Relaxed structures: Ba2CaHf3O9

A uniaxial stress strained Ba2CaHf3O9 along [100]. Positive strain is tensile. Indices refer to the conventional cell of the ordered crystal (Amm2). The atoms and the rest of the lattice relaxed, so that the only stress is the imposed one.

Ba2CaHf3O9 (Amm2), unstable to distortion according to a learned potential, relaxed in PBE (VASP):
{"group": "Amm2", "cell": {"a": 4.163, "b": 5.897, "c": 17.754}, "sites": [["Ba", "2a", 0, 0, 0.3354], ["Ba", "2a", 0, 0, 0.6672], ["Ca", "2a", 0, 0, 0.0177], ["Hf", "2b", 0.5, 0, 0.1655], ["Hf", "2b", 0.5, 0, 0.4983], ["Hf", "2b", 0.5, 0, 0.8355], ["O", "2a", 0, 0, 0.1553], ["O", "2a", 0, 0, 0.5003], ["O", "2a", 0, 0, 0.8294], ["O", "4e", 0.5, 0.2398, 0.0775], ["O", "4e", 0.5, 0.2465, 0.4139], ["O", "4e", 0.5, 0.2493, 0.7463]]}

Ba2CaHf3O9 (Amm2), -2.4% uniaxial strain along [100], relaxed in PBE (VASP):
{"group": "Amm2", "cell": {"a": 4.063, "b": 5.927, "c": 17.866}, "sites": [["Ba", "2a", 0, 0, 0.3353], ["Ba", "2a", 0, 0, 0.6673], ["Ca", "2a", 0, 0, 0.0189], ["Hf", "2b", 0.5, 0, 0.1663], ["Hf", "2b", 0.5, 0, 0.4987], ["Hf", "2b", 0.5, 0, 0.8363], ["O", "2a", 0, 0, 0.1543], ["O", "2a", 0, 0, 0.5], ["O", "2a", 0, 0, 0.8267], ["O", "4e", 0.5, 0.2396, 0.0774], ["O", "4e", 0.5, 0.2476, 0.4142], ["O", "4e", 0.5, 0.2493, 0.2465]]}

Ba2CaHf3O9 (Amm2), -1.2% uniaxial strain along [100], relaxed in PBE (VASP):
{"group": "Amm2", "cell": {"a": 4.113, "b": 5.911, "c": 17.807}, "sites": [["Ba", "2a", 0, 0, 0.3353], ["Ba", "2a", 0, 0, 0.6673], ["Ca", "2a", 0, 0, 0.0182], ["Hf", "2b", 0.5, 0, 0.1658], ["Hf", "2b", 0.5, 0, 0.4985], ["Hf", "2b", 0.5, 0, 0.8358], ["O", "2a", 0, 0, 0.155], ["O", "2a", 0, 0, 0.5002], ["O", "2a", 0, 0, 0.8282], ["O", "4e", 0.5, 0.2396, 0.0774], ["O", "4e", 0.5, 0.247, 0.414], ["O", "4e", 0.5, 0.2499, 0.7464]]}

Ba2CaHf3O9 (Amm2), +1.2% uniaxial strain along [100], relaxed in PBE (VASP):
{"group": "Amm2", "cell": {"a": 4.213, "b": 5.883, "c": 17.706}, "sites": [["Ba", "2a", 0, 0, 0.3356], ["Ba", "2a", 0, 0, 0.6673], ["Ca", "2a", 0, 0, 0.0174], ["Hf", "2b", 0.5, 0, 0.1653], ["Hf", "2b", 0.5, 0, 0.4983], ["Hf", "2b", 0.5, 0, 0.8352], ["O", "2a", 0, 0, 0.1555], ["O", "2a", 0, 0, 0.5003], ["O", "2a", 0, 0, 0.8302], ["O", "4e", 0.5, 0.24, 0.0776], ["O", "4e", 0.5, 0.2461, 0.4137], ["O", "4e", 0.5, 0.2488, 0.7462]]}

Ba2CaHf3O9 (Amm2), +2.4% uniaxial strain along [100], relaxed in PBE (VASP):
{"group": "Amm2", "cell": {"a": 4.263, "b": 5.87, "c": 17.662}, "sites": [["Ba", "2a", 0, 0, 0.3358], ["Ba", "2a", 0, 0, 0.6673], ["Ca", "2a", 0, 0, 0.0171], ["Hf", "2b", 0.5, 0, 0.1651], ["Hf", "2b", 0.5, 0, 0.4983], ["Hf", "2b", 0.5, 0, 0.835], ["O", "2a", 0, 0, 0.1556], ["O", "2a", 0, 0, 0.5003], ["O", "2a", 0, 0, 0.8308], ["O", "4e", 0.5, 0.2403, 0.0776], ["O", "4e", 0.5, 0.2457, 0.4136], ["O", "4e", 0.5, 0.2485, 0.7461]]}

Ba2CaHf3O9 (Amm2), +2.4% uniaxial strain along [100], other dimensions held, relaxed in PBE (VASP):
{"group": "Amm2", "cell": {"a": 4.263, "b": 5.897, "c": 17.754}, "sites": [["Ba", "2a", 0, 0, 0.336], ["Ba", "2a", 0, 0, 0.6676], ["Ca", "2a", 0, 0, 0.0185], ["Hf", "2b", 0.5, 0, 0.1653], ["Hf", "2b", 0.5, 0, 0.4982], ["Hf", "2b", 0.5, 0, 0.8351], ["O", "2a", 0, 0, 0.1555], ["O", "2a", 0, 0, 0.5002], ["O", "2a", 0, 0, 0.8301], ["O", "4e", 0.5, 0.24, 0.0775], ["O", "4e", 0.5, 0.2453, 0.4133], ["O", "4e", 0.5, 0.2487, 0.7459]]}
